Relaxed structures: Sn2S3Se

In a sheet of Sn2S3Se, one Se atom in 6 was replaced by Sb, I or Bi. All runs used one cell of 36 atoms, in which the atoms and the in-plane lattice relaxed.

A sheet of Sn2S3Se, relaxed in r2SCAN:
36
Lattice="11.1336 6.4262 0 -11.1315 6.4299 0 0 0 16.2899" pbc="T T F"
Se 1.856 2.146 6.529
Se -1.854 8.575 6.529
Se 5.568 8.574 6.529
S -1.855 2.144 6.693
S -7.418 5.356 6.699
S -3.713 5.355 6.699
S 0.004 5.354 6.699
S 3.709 5.354 6.699
S 7.425 5.353 6.699
S -5.565 8.573 6.693
S 1.857 8.572 6.693
S -0.001 11.783 6.699
Sn -3.693 3.215 8.145
Sn -0.017 3.214 8.145
Sn 3.729 3.213 8.145
Sn -9.276 6.419 8.141
Sn -5.565 6.44 8.149
Sn -1.854 6.418 8.141
Sn 1.856 6.438 8.149
Sn 5.567 6.417 8.141
Sn 9.278 6.437 8.149
Sn -3.727 9.643 8.145
Sn 0.019 9.642 8.145
Sn 3.695 9.641 8.145
S 0.003 1.074 9.591
S -1.855 4.285 9.596
S 5.567 4.283 9.596
S -7.423 7.503 9.591
S -3.707 7.502 9.591
S -0.001 7.502 9.591
S 3.715 7.501 9.591
S 7.42 7.5 9.591
S 1.857 10.712 9.596
Se -5.566 4.282 9.76
Se 1.856 4.281 9.76
Se -1.854 10.71 9.76

A sheet of Sn2S3Se, relaxed in PBEsol:
36
Lattice="11.0534 6.3796 0 -11.0513 6.3832 0 0 0 16.2899" pbc="T T F"
Se 1.842 2.13 6.518
Se -1.841 8.512 6.518
Se 5.528 8.511 6.518
S -1.842 2.13 6.68
S -7.366 5.317 6.686
S -3.684 5.316 6.686
S 0.002 5.316 6.686
S 3.684 5.315 6.686
S 7.37 5.314 6.686
S -5.525 8.512 6.68
S 1.843 8.51 6.68
S 0.001 11.697 6.686
Sn -3.668 3.191 8.145
Sn -0.015 3.191 8.145
Sn 3.701 3.19 8.145
Sn -9.209 6.373 8.144
Sn -5.525 6.392 8.146
Sn -1.841 6.372 8.144
Sn 1.843 6.391 8.146
Sn 5.527 6.371 8.144
Sn 9.211 6.39 8.146
Sn -3.699 9.573 8.145
Sn 0.018 9.572 8.145
Sn 3.67 9.571 8.145
S 0.001 1.066 9.604
S -1.841 4.252 9.61
S 5.527 4.251 9.61
S -7.368 7.449 9.604
S -3.682 7.448 9.604
S 0 7.447 9.604
S 3.686 7.447 9.604
S 7.368 7.446 9.604
S 1.844 10.633 9.61
Se -5.525 4.252 9.772
Se 1.843 4.251 9.772
Se -1.84 10.633 9.772

A sheet of Sn2S3Se, relaxed in r2SCAN+D3(BJ)-ATM:
36
Lattice="11.0936 6.403 0 -11.0915 6.4067 0 0 0 16.2899" pbc="T T F"
Se 1.849 2.138 6.528
Se -1.847 8.544 6.528
Se 5.548 8.542 6.528
S -1.848 2.137 6.691
S -7.392 5.336 6.696
S -3.699 5.336 6.696
S 0.003 5.335 6.696
S 3.696 5.335 6.696
S 7.398 5.334 6.696
S -5.545 8.542 6.691
S 1.85 8.541 6.691
S 0 11.74 6.696
Sn -3.68 3.203 8.145
Sn -0.016 3.202 8.145
Sn 3.715 3.202 8.145
Sn -9.243 6.396 8.142
Sn -5.545 6.416 8.148
Sn -1.848 6.395 8.142
Sn 1.85 6.415 8.148
Sn 5.547 6.394 8.142
Sn 9.245 6.414 8.148
Sn -3.713 9.608 8.145
Sn 0.018 9.607 8.145
Sn 3.682 9.607 8.145
S 0.003 1.07 9.593
S -1.848 4.269 9.599
S 5.547 4.268 9.599
S -7.396 7.476 9.593
S -3.694 7.475 9.593
S -0.001 7.475 9.593
S 3.701 7.474 9.593
S 7.394 7.473 9.593
S 1.851 10.673 9.599
Se -5.546 4.267 9.762
Se 1.849 4.266 9.762
Se -1.847 10.672 9.762

Sb substituting for Se in a sheet of Sn2S3Se, 1 in 6, spin-polarized, relaxed in r2SCAN:
36
Lattice="11.1613 6.433 0 -11.1592 6.4367 0 0 0 16.2899" pbc="T T F"
Sb 1.86 2.158 6.159
Se -1.839 8.619 6.534
Se 5.562 8.617 6.534
S -0.006 5.428 6.648
S 3.727 5.427 6.648
S -1.937 2.109 6.684
S -3.731 5.362 6.706
S 7.453 5.36 6.706
S -5.501 8.545 6.684
S 1.861 8.618 6.724
S -7.485 5.403 6.774
S 0.048 11.836 6.774
Sn -3.707 3.215 8.144
Sn 0 3.199 8.072
Sn 3.721 3.199 8.072
Sn -1.854 6.426 8.121
Sn 1.861 6.434 8.126
Sn 5.576 6.425 8.121
Sn -3.731 9.65 8.144
Sn -5.569 6.456 8.175
Sn 9.291 6.454 8.175
Sn 0.012 9.635 8.181
Sn 3.711 9.634 8.181
Sn -9.299 6.362 8.37
S -1.819 4.263 9.546
S 5.54 4.262 9.546
S -3.691 7.503 9.6
S -0.003 7.492 9.592
S 3.725 7.491 9.592
S 7.414 7.501 9.6
S -0.021 1.082 9.654
Se 1.861 4.297 9.731
S -7.418 7.519 9.654
S 1.862 10.659 9.696
Se -5.569 4.29 9.776
Se -1.868 10.724 9.776

Sb substituting for Se in a sheet of Sn2S3Se, 1 in 6, spin-polarized, relaxed in PBEsol:
36
Lattice="11.0913 6.3623 0 -11.0892 6.366 0 0 0 16.2899" pbc="T T F"
Sb 1.849 2.073 6.215
Se -1.826 8.523 6.51
Se 5.526 8.521 6.51
S -0.004 5.339 6.634
S 3.703 5.339 6.634
S -1.922 2.094 6.673
S -3.708 5.304 6.689
S 7.406 5.302 6.689
S -7.434 5.361 6.749
S -5.469 8.459 6.673
S 1.85 8.523 6.687
S 0.043 11.724 6.749
Sn -0.014 3.149 8.107
Sn 3.711 3.148 8.107
Sn -3.69 3.181 8.144
Sn -1.841 6.356 8.117
Sn 1.849 6.354 8.103
Sn 5.539 6.355 8.117
Sn -3.701 9.545 8.144
Sn -5.536 6.384 8.172
Sn 9.235 6.382 8.172
Sn 0.019 9.541 8.161
Sn 3.68 9.541 8.161
Sn -9.241 6.357 8.367
S -1.818 4.224 9.57
S 5.516 4.223 9.57
S -3.664 7.419 9.609
S 0.008 7.41 9.587
S 3.691 7.409 9.587
S 7.363 7.417 9.609
S -0.057 1.07 9.703
S -7.335 7.436 9.703
S 1.85 10.562 9.682
Se -5.542 4.237 9.782
Se 1.849 4.245 9.751
Se -1.849 10.601 9.782

Sb substituting for Se in a sheet of Sn2S3Se, 1 in 6, spin-polarized, relaxed in r2SCAN+D3(BJ)-ATM:
36
Lattice="11.1237 6.4054 0 -11.1216 6.4091 0 0 0 16.2899" pbc="T T F"
Sb 1.854 2.139 6.164
Se -1.832 8.582 6.531
Se 5.543 8.58 6.531
S -0.005 5.399 6.645
S 3.715 5.398 6.645
S -1.931 2.102 6.682
S -3.718 5.339 6.703
S 7.428 5.337 6.703
S -5.483 8.51 6.682
S 1.855 8.581 6.718
S -7.459 5.382 6.77
S 0.047 11.788 6.77
Sn -3.696 3.202 8.145
Sn -0.002 3.182 8.076
Sn 3.71 3.181 8.076
Sn -1.847 6.398 8.121
Sn 1.855 6.404 8.123
Sn 5.557 6.397 8.121
Sn -3.717 9.609 8.145
Sn -5.55 6.428 8.174
Sn 9.259 6.426 8.174
Sn 0.013 9.596 8.179
Sn 3.697 9.595 8.179
Sn -9.268 6.347 8.367
S -1.814 4.246 9.55
S 5.523 4.245 9.55
S -3.678 7.471 9.602
S -0.001 7.459 9.592
S 3.711 7.458 9.592
S 7.388 7.469 9.602
S -0.026 1.079 9.661
Se 1.854 4.275 9.732
S -7.387 7.487 9.661
S 1.856 10.618 9.694
Se -5.551 4.271 9.777
Se -1.861 10.677 9.777

I substituting for Se in a sheet of Sn2S3Se, 1 in 6, relaxed in r2SCAN:
36
Lattice="11.2064 6.4419 0 -11.2043 6.4456 0 0 0 16.2899" pbc="T T F"
I 1.868 2.145 6.113
Se -1.866 8.593 6.543
Se 5.603 8.592 6.543
S -1.891 2.157 6.701
S -7.467 5.354 6.708
S -3.743 5.382 6.713
S -0.02 5.389 6.706
S 3.757 5.389 6.706
S 7.48 5.38 6.713
S -5.577 8.602 6.701
S 1.869 8.58 6.704
S -0.001 11.796 6.708
Sn -5.595 6.453 8.141
Sn 1.869 6.459 8.141
Sn 9.333 6.45 8.141
Sn -3.746 3.23 8.17
Sn -0.125 3.285 8.181
Sn 3.862 3.284 8.181
Sn -9.337 6.311 8.176
Sn -1.886 6.453 8.166
Sn 5.623 6.452 8.166
Sn 0.013 9.637 8.17
Sn 3.726 9.636 8.17
Sn -3.722 9.674 8.17
S 0.043 1.084 9.522
S -7.512 7.529 9.522
S -1.902 4.318 9.645
S 5.639 4.317 9.645
S -3.753 7.519 9.611
S 0.005 7.487 9.611
S 3.732 7.487 9.611
S 7.491 7.517 9.611
S 1.869 10.701 9.643
Se 1.868 4.256 9.702
Se -5.621 4.317 9.782
Se -1.846 10.761 9.782

I substituting for Se in a sheet of Sn2S3Se, 1 in 6, relaxed in PBEsol:
36
Lattice="11.1269 6.3912 0 -11.1248 6.3949 0 0 0 16.2899" pbc="T T F"
I 1.855 2.127 6.132
Se -1.852 8.523 6.529
Se 5.564 8.522 6.529
S -1.874 2.142 6.687
S -7.421 5.317 6.695
S -3.712 5.34 6.698
S -0.022 5.344 6.694
S 3.733 5.344 6.694
S 7.422 5.338 6.698
S -5.542 8.536 6.687
S 1.856 8.515 6.687
S 0.006 11.709 6.695
Sn -5.556 6.401 8.137
Sn 1.855 6.407 8.136
Sn 9.266 6.399 8.137
Sn -3.72 3.205 8.168
Sn -0.122 3.258 8.184
Sn 3.832 3.258 8.184
Sn -9.271 6.263 8.183
Sn -1.873 6.403 8.168
Sn 5.583 6.401 8.168
Sn -3.695 9.598 8.168
Sn 0.012 9.561 8.167
Sn 3.7 9.561 8.167
S 0.043 1.074 9.538
S -7.459 7.468 9.538
S 0.005 7.427 9.62
S 3.706 7.426 9.62
S -3.727 7.459 9.62
S 7.438 7.457 9.62
Se 1.855 4.223 9.716
S -1.892 4.286 9.658
S 5.602 4.285 9.658
S 1.856 10.612 9.656
Se -5.582 4.284 9.79
Se -1.833 10.677 9.79

I substituting for Se in a sheet of Sn2S3Se, 1 in 6, relaxed in r2SCAN+D3(BJ)-ATM:
36
Lattice="11.1637 6.419 0 -11.1615 6.4227 0 0 0 16.2899" pbc="T T F"
I 1.861 2.138 6.116
Se -1.858 8.563 6.541
Se 5.582 8.561 6.541
S -1.883 2.149 6.698
S -7.437 5.335 6.705
S -3.729 5.362 6.71
S -0.018 5.37 6.704
S 3.74 5.369 6.704
S 7.452 5.36 6.71
S -5.557 8.57 6.698
S 1.862 8.55 6.701
S -0.002 11.755 6.705
Sn -5.574 6.43 8.14
Sn 1.861 6.436 8.14
Sn 9.297 6.427 8.14
Sn -3.731 3.219 8.17
Sn -0.123 3.272 8.182
Sn 3.845 3.271 8.182
Sn -9.301 6.29 8.177
Sn -1.879 6.43 8.167
Sn 5.602 6.429 8.167
Sn -3.708 9.639 8.17
Sn 0.012 9.603 8.169
Sn 3.712 9.602 8.169
S 0.041 1.08 9.526
S -7.481 7.502 9.526
S -1.895 4.302 9.648
S 5.617 4.301 9.648
S -3.741 7.493 9.613
S 0.007 7.461 9.613
S 3.717 7.461 9.613
S 7.464 7.491 9.613
S 1.862 10.662 9.645
Se 1.861 4.242 9.705
Se -5.6 4.303 9.783
Se -1.84 10.723 9.783

Bi substituting for Se in a sheet of Sn2S3Se, 1 in 6, spin-polarized, relaxed in r2SCAN:
36
Lattice="11.119 6.46 0 -11.1169 6.4637 0 0 0 16.2899" pbc="T T F"
Bi 1.853 2.181 6.102
Se -1.878 8.59 6.529
Se 5.586 8.589 6.529
S -1.815 2.156 6.704
S -7.322 5.307 6.651
S -3.688 5.376 6.714
S 7.396 5.374 6.714
S -5.595 8.619 6.704
S 1.854 8.599 6.703
S -0.087 11.767 6.651
S 0.012 5.399 6.755
S 3.696 5.399 6.755
Sn -9.264 6.445 8.021
Sn -3.686 3.232 8.145
Sn -5.572 6.47 8.142
Sn 9.28 6.468 8.142
Sn -3.724 9.694 8.145
Sn 0.005 9.688 8.127
Sn 3.705 9.687 8.127
Sn -1.861 6.461 8.162
Sn 1.854 6.488 8.201
Sn 5.569 6.46 8.162
Sn 0.005 3.254 8.272
Sn 3.702 3.253 8.272
S 1.855 10.82 9.525
S 0.004 1.051 9.6
S -1.86 4.31 9.628
S 5.568 4.309 9.628
S -7.415 7.515 9.6
S -3.719 7.546 9.591
S 7.428 7.544 9.591
S -0.011 7.569 9.611
S 3.72 7.569 9.611
Se -5.553 4.304 9.757
Se -1.857 10.765 9.757
Se 1.854 4.371 9.893

Bi substituting for Se in a sheet of Sn2S3Se, 1 in 6, spin-polarized, relaxed in PBEsol:
36
Lattice="11.0183 6.4139 0 -11.0161 6.4176 0 0 0 16.2899" pbc="T T F"
Bi 1.837 2.205 6.143
Se -1.863 8.526 6.504
Se 5.538 8.524 6.504
S -7.268 5.274 6.633
S -0.074 11.688 6.633
S -1.773 2.143 6.689
S -3.655 5.339 6.69
S 0.013 5.348 6.746
S 3.662 5.347 6.746
S 7.329 5.337 6.69
S 1.838 8.53 6.682
S -5.57 8.56 6.689
Sn -9.18 6.406 8.04
Sn -3.651 3.209 8.13
Sn -5.526 6.424 8.129
Sn 9.201 6.421 8.129
Sn -3.692 9.625 8.13
Sn 0.005 9.617 8.118
Sn 3.671 9.617 8.118
Sn -1.844 6.415 8.156
Sn 1.837 6.436 8.196
Sn 5.519 6.414 8.156
Sn 0.014 3.225 8.307
Sn 3.659 3.225 8.307
S 1.838 10.735 9.538
S -0.001 1.026 9.633
S -1.856 4.282 9.643
S 5.53 4.281 9.643
S -7.343 7.443 9.633
S -3.691 7.495 9.591
S -0.013 7.516 9.617
S 3.688 7.516 9.617
S 7.366 7.494 9.591
Se -5.501 4.273 9.756
Se -1.841 10.688 9.756
Se 1.837 4.361 9.935

Bi substituting for Se in a sheet of Sn2S3Se, 1 in 6, spin-polarized, relaxed in r2SCAN+D3(BJ)-ATM:
36
Lattice="11.0764 6.4382 0 -11.0742 6.4418 0 0 0 16.2899" pbc="T T F"
Bi 1.846 2.18 6.101
Se -1.872 8.56 6.527
Se 5.566 8.559 6.527
S -7.295 5.288 6.647
S -0.085 11.727 6.647
S -1.805 2.15 6.702
S -3.673 5.358 6.711
S 7.367 5.356 6.711
S -5.577 8.59 6.702
S 1.847 8.568 6.7
S 0.011 5.381 6.754
S 3.682 5.38 6.754
Sn -9.228 6.425 8.019
Sn -3.671 3.221 8.145
Sn -5.55 6.448 8.139
Sn 9.244 6.445 8.139
Sn -3.711 9.661 8.145
Sn 0.005 9.655 8.126
Sn 3.69 9.654 8.126
Sn -1.854 6.439 8.163
Sn 5.548 6.438 8.163
Sn 1.847 6.466 8.201
Sn 0.008 3.242 8.275
Sn 3.685 3.241 8.275
S 1.848 10.783 9.526
S 0.007 1.046 9.602
S -1.854 4.296 9.631
S 5.547 4.295 9.631
S -7.389 7.487 9.602
S -3.706 7.521 9.593
S -0.011 7.544 9.614
S 3.706 7.543 9.614
S 7.4 7.519 9.593
Se -5.532 4.29 9.758
Se -1.849 10.729 9.758
Se 1.847 4.358 9.898
